Computed properties of CrReO6 (P4/mmm)

CrReO6 was derived from WMoO6 (P4/mmm; itself made from WO3 by substitution) by replacing Mo by Re, then replacing W by Cr.

How was it computed?
PBE: plane-wave DFT (VASP), gave the structure
MACE-MPA-0: machine-learned potential, relaxed for itself
r2SCAN: meta-GGA DFT (our DFT code), relaxed for itself

Computing times, on virtual CPUs of a shared Intel Xeon (Granite Rapids) server
Method | k-points | One run
PBE (VASP) | 11×11×5 | not given
r2SCAN (our DFT code) | 11×11×5 | 28 s on 1 CPU
MACE-MPA-0 | n/a | under 1 s on 1 CPU
One run is the wall time to compute the 8-atom cell from scratch, at fixed geometry with those k-points, plus any analysis of its bands, orbitals and charges, which differs between methods.

A machine-learned potential finds that this structure, once disturbed, distorts and gains at least 36 meV per atom. The density of states is a broadened average over interpolated bands, and can be 20% or more from the value at the Fermi level itself. The properties listed below are for a state with no moment on Cr.

Where are the atoms?
The crystal is tetragonal (P4/mmm). Its primitive cell in JSON:
{"lattice_angstrom": [[3.7227, 0.0, 0.0], [0.0, 3.7227, 0.0], [0.0, 0.0, 7.4164]], "species": ["O", "O", "O", "O", "O", "O", "Re", "Cr"], "fractional": [[0.0, 0.5, 0.0], [0.5, 0.0, 0.0], [0.0, 0.0, 0.25], [0.0, 0.5, 0.5], [0.5, 0.0, 0.5], [0.0, 0.0, 0.75], [0.0, 0.0, 0.0], [0.0, 0.0, 0.5]]}

What does the calculation predict?
Formation energy (eV/atom): PBE gives −1.444, r2SCAN gives −1.539
Volume per atom (Å³): PBE gives 12.85, MACE-MPA-0 gives 13.56, r2SCAN gives 12.40
Bulk modulus (GPa): MACE-MPA-0 gives 148
Density of states at E_F (states/eV per atom): PBE gives 0.32, r2SCAN gives 0.29
Shear modulus (GPa): MACE-MPA-0 gives 86

It has no band gap in PBE, and the states at the Fermi level are mainly O p and Cr d.

What is known of its stability?
At 0 K, MACE-MPA-0 finds it unstable, with imaginary vibration at the zone centre (down to 303i cm⁻¹).